Relaxed structures: CaMoO3

The amount of Sb in CaMoO3 was varied, by putting it in place of one Ca atom in cells of 40 and 20 atoms. In each cell the atoms and the lattice relaxed.

CaMoO3 (Pnma), relaxed in r2SCAN:
{"group": "Pnma", "cell": {"a": 5.577, "b": 7.762, "c": 5.42}, "sites": [["Ca", "4c", 0.0507, 0.75, 0.5107], ["Mo", "4a", 0, 0, 0], ["O", "4c", 0.0203, 0.25, 0.9208], ["O", "8d", 0.2083, 0.0411, 0.2951]]}

CaMoO3 (Pnma), relaxed in PBEsol:
{"group": "Pnma", "cell": {"a": 5.563, "b": 7.728, "c": 5.384}, "sites": [["Ca", "4c", 0.0524, 0.75, 0.5112], ["Mo", "4a", 0, 0, 0], ["O", "4c", 0.02, 0.25, 0.9214], ["O", "8d", 0.2084, 0.0408, 0.2952]]}

CaMoO3 (Pnma), relaxed in r2SCAN+SOC:
{"group": "Pnma", "cell": {"a": 5.578, "b": 7.762, "c": 5.42}, "sites": [["Ca", "4c", 0.0508, 0.75, 0.5108], ["Mo", "4a", 0, 0, 0], ["O", "4c", 0.0202, 0.25, 0.9205], ["O", "8d", 0.2081, 0.0412, 0.2954]]}

CaMoO3 (Pnma), relaxed in HSE06:
{"group": "Pnma", "cell": {"a": 5.547, "b": 7.74, "c": 5.418}, "sites": [["Ca", "4c", 0.0477, 0.75, 0.5098], ["Mo", "4a", 0, 0, 0], ["O", "4c", 0.0169, 0.25, 0.9268], ["O", "8d", 0.211, 0.038, 0.292]]}

Sb substituting for Ca in CaMoO3 (Pnma), 12.5% Sb, relaxed in r2SCAN:
40
Lattice="-0.0309 5.3647 5.6221 -0.0312 -5.4124 5.6693 7.7642 -5.3886 0.0663" pbc="T T T"
O 7.365 -6.52 1.68
O 5.831 -3.176 2.757
Sb 1.926 0.083 2.756
Mo 3.909 -2.702 2.876
O 1.924 -1.976 3.128
Ca 5.815 -5.483 3.208
O 0.441 0.966 3.95
O 3.543 -4.306 4.008
O 3.397 0.966 3.966
O 4.169 -7.015 4.51
O 7.378 -6.997 4.537
O 4.219 -1.609 4.496
O 7.428 -1.626 4.504
Ca 1.912 2.613 5.339
Ca 1.911 -2.819 5.396
O 5.814 -4.958 5.55
O 5.772 0.431 5.526
O 1.91 -5.809 5.677
Mo 3.84 -5.42 5.675
Mo 3.86 -0.08 5.732
Mo 7.723 -5.469 5.777
O 1.909 -0.507 5.839
Ca 5.768 -8.066 6.015
Ca 5.813 -2.677 5.992
O 0.194 -3.764 6.751
O 3.614 -3.764 6.77
O 0.317 1.589 6.817
O 3.491 1.589 6.834
O 4.232 -6.544 7.308
O 4.16 -1.132 7.33
O 7.406 -6.521 7.372
Ca 1.896 0.051 8.203
O 5.755 -3.2 8.402
Mo 7.705 -8.084 8.507
Mo 3.848 -2.696 8.462
Mo 7.675 -2.726 8.542
O 1.894 -2.302 8.578
Ca 5.765 -5.506 8.853
O 0.264 1.059 9.612
Mo -0.051 -0.056 11.276

Sb substituting for Ca in CaMoO3 (Pnma), 12.5% Sb, relaxed in PBEsol:
40
Lattice="-0.0308 5.349 5.6004 -0.031 -5.3785 5.6303 7.7263 -5.3637 0.0574" pbc="T T T"
O 7.331 -6.491 1.664
O 5.798 -3.151 2.745
Sb 1.917 0.093 2.687
Mo 3.883 -2.693 2.853
O 1.915 -2.013 3.048
Ca 5.788 -5.454 3.183
O 0.405 0.993 3.93
O 3.415 0.993 3.947
O 3.522 -4.285 3.991
O 4.152 -6.969 4.476
O 7.357 -6.954 4.496
O 4.184 -1.59 4.464
O 7.388 -1.605 4.479
Ca 1.902 -2.786 5.348
Ca 1.902 2.607 5.315
O 5.778 -4.932 5.522
O 5.751 0.432 5.506
Mo 3.827 -5.389 5.642
O 1.9 -5.785 5.682
Mo 7.687 -5.425 5.723
Mo 3.84 -0.061 5.687
O 1.9 -0.481 5.786
Ca 5.747 -8.016 5.975
Ca 5.777 -2.653 5.961
O 0.211 -3.741 6.727
O 3.578 -3.741 6.745
O 0.309 1.586 6.781
O 3.479 1.586 6.798
O 4.21 -6.506 7.262
O 7.377 -6.478 7.32
O 4.133 -1.114 7.287
Ca 1.887 0.061 8.144
O 5.731 -3.166 8.361
Mo 3.83 -2.672 8.425
Mo 7.667 -8.035 8.461
Mo 7.645 -2.708 8.489
O 1.885 -2.273 8.545
Ca 5.736 -5.468 8.798
O 0.267 1.064 9.574
Mo -0.056 -0.04 11.222

Sb substituting for Ca in CaMoO3 (Pnma), 12.5% Sb, relaxed in r2SCAN+SOC:
40
Lattice="-0.0309 5.3666 5.622 -0.0312 -5.4139 5.6689 7.7651 -5.3903 0.0662" pbc="T T T"
O 7.366 -6.522 1.679
O 5.832 -3.179 2.756
Sb 1.926 0.082 2.756
Mo 3.91 -2.703 2.874
O 1.924 -1.98 3.124
Ca 5.816 -5.484 3.207
O 0.441 0.967 3.949
O 3.542 -4.306 4.009
O 3.398 0.967 3.965
O 4.17 -7.019 4.512
O 7.375 -6.999 4.536
O 4.223 -1.609 4.495
O 7.429 -1.629 4.506
Ca 1.912 2.616 5.34
Ca 1.912 -2.821 5.395
O 5.816 -4.958 5.548
O 5.772 0.432 5.524
O 1.91 -5.812 5.68
Mo 3.841 -5.422 5.675
Mo 3.86 -0.08 5.731
Mo 7.725 -5.47 5.776
O 1.909 -0.508 5.84
Ca 5.768 -8.069 6.013
Ca 5.814 -2.678 5.99
O 0.195 -3.765 6.751
O 3.613 -3.765 6.77
O 0.317 1.59 6.817
O 3.491 1.59 6.834
O 4.233 -6.545 7.307
O 4.161 -1.13 7.333
O 7.407 -6.52 7.374
Ca 1.896 0.051 8.203
O 5.755 -3.202 8.401
Mo 7.707 -8.087 8.506
Mo 3.848 -2.696 8.461
Mo 7.675 -2.726 8.541
O 1.894 -2.298 8.579
Ca 5.766 -5.508 8.853
O 0.265 1.061 9.613
Mo -0.052 -0.055 11.275

Sb substituting for Ca in CaMoO3 (Pnma), 12.5% Sb, relaxed in HSE06:
40
Lattice="-0.031 5.3144 5.6291 -0.0313 -5.373 5.6873 7.7555 -5.3437 0.0718" pbc="T T T"
O 7.353 -6.399 1.625
O 5.848 -3.255 2.698
Sb 1.924 0.116 2.756
Mo 7.701 -8.018 2.936
Mo 3.9 -2.674 2.886
O 1.922 -1.944 3.143
Ca 5.793 -5.473 3.209
O 0.446 0.949 3.96
O 3.388 0.949 3.976
O 3.568 -4.307 4.116
O 4.219 -1.623 4.449
O 4.16 -7.012 4.524
O 7.365 -6.967 4.495
O 7.424 -1.669 4.513
Ca 1.91 2.549 5.347
Ca 1.909 -2.786 5.402
O 5.852 -4.902 5.518
O 5.722 0.442 5.488
Mo 3.848 -5.369 5.691
Mo 3.866 -0.074 5.745
O 1.907 -5.879 5.767
Mo 7.705 -5.418 5.795
O 1.907 -0.469 5.842
Ca 5.786 -7.991 6.033
Ca 5.782 -2.647 6.004
O 0.202 -3.698 6.772
O 3.601 -3.698 6.791
O 0.299 1.581 6.929
O 3.503 1.581 6.947
O 4.232 -6.429 7.266
O 7.437 -6.459 7.398
O 4.116 -1.115 7.35
Ca 1.894 0.063 8.227
O 5.725 -3.284 8.356
Mo -0.041 -2.684 8.449
Mo 3.826 -2.684 8.47
O 1.891 -2.175 8.684
Ca 5.774 -5.503 8.868
O 0.233 1.008 9.727
Mo 7.692 -5.398 11.37

Sb substituting for Ca in CaMoO3 (Pnma), 25% Sb, relaxed in r2SCAN:
20
Lattice="0.0002 5.3516 -0.0426 -0.0317 -0.0415 5.7565 7.7213 0 0.0425" pbc="T T T"
O 1.915 4.916 0.079
Mo 3.85 5.281 0.061
Mo 7.702 5.281 0.082
Ca 5.775 2.68 0.332
O 0.209 1.65 1.094
O 3.61 1.65 1.113
O 4.189 4.225 1.654
O 7.345 4.225 1.672
O 5.761 2.132 2.792
Sb 1.9 0.209 2.857
Mo 3.86 2.7 2.853
Mo 7.661 2.7 2.874
O 1.898 3.421 3.136
Ca 5.758 5.206 3.273
O 0.391 0.972 4.059
O 3.396 0.972 4.076
O 4.161 3.712 4.554
O 7.341 3.712 4.572
Ca 1.886 2.562 5.454
O 5.746 0.424 5.577

Sb substituting for Ca in CaMoO3 (Pnma), 25% Sb, relaxed in PBEsol:
20
Lattice="0.0002 5.3344 -0.0289 -0.0314 -0.027 5.7092 7.6926 0 0.0424" pbc="T T T"
O 1.908 4.922 0.106
Mo 3.834 5.268 0.061
Mo 7.675 5.268 0.083
Ca 5.753 2.663 0.35
O 0.211 1.643 1.089
O 3.594 1.643 1.108
O 4.169 4.211 1.661
O 7.322 4.211 1.679
Sb 1.893 0.26 2.781
O 5.74 2.156 2.792
Mo 3.833 2.687 2.851
Mo 7.646 2.687 2.872
O 1.892 3.339 3.064
Ca 5.737 5.204 3.251
O 0.352 0.993 4.037
O 3.42 0.993 4.054
O 4.124 3.717 4.524
O 7.335 3.718 4.541
Ca 1.879 2.59 5.42
O 5.724 0.401 5.565

Sb substituting for Ca in CaMoO3 (Pnma), 25% Sb, relaxed in r2SCAN+SOC:
20
Lattice="0.0002 5.3525 -0.0428 -0.0317 -0.0417 5.7556 7.7237 0 0.0425" pbc="T T T"
O 1.916 4.916 0.079
Mo 3.851 5.283 0.06
Mo 7.705 5.283 0.081
Ca 5.776 2.68 0.331
O 0.209 1.651 1.093
O 3.611 1.651 1.112
O 4.193 4.227 1.655
O 7.345 4.227 1.672
O 5.763 2.134 2.792
Sb 1.9 0.209 2.858
Mo 3.861 2.7 2.852
Mo 7.664 2.7 2.873
O 1.899 3.414 3.131
Ca 5.76 5.207 3.272
O 0.391 0.973 4.059
O 3.397 0.973 4.076
O 4.162 3.712 4.553
O 7.344 3.712 4.571
Ca 1.886 2.563 5.454
O 5.747 0.42 5.58

Sb substituting for Ca in CaMoO3 (Pnma), 25% Sb, relaxed in HSE06:
20
Lattice="0.0002 5.3251 -0.0436 -0.0318 -0.0422 5.7794 7.642 0 0.042" pbc="T T T"
O 1.895 4.861 0.091
Mo 3.825 5.258 0.058
Mo 7.608 5.258 0.079
Ca 5.715 2.708 0.34
O 0.208 1.653 1.159
O 3.571 1.653 1.178
O 4.135 4.219 1.649
O 7.28 4.219 1.666
O 5.702 2.048 2.761
Sb 1.88 0.228 2.875
Mo 3.817 2.71 2.855
Mo 7.586 2.71 2.876
O 1.879 3.431 3.147
Ca 5.699 5.158 3.269
O 0.392 0.972 4.092
O 3.355 0.972 4.109
O 4.126 3.666 4.54
O 7.258 3.666 4.557
Ca 1.866 2.494 5.475
O 5.686 0.45 5.579
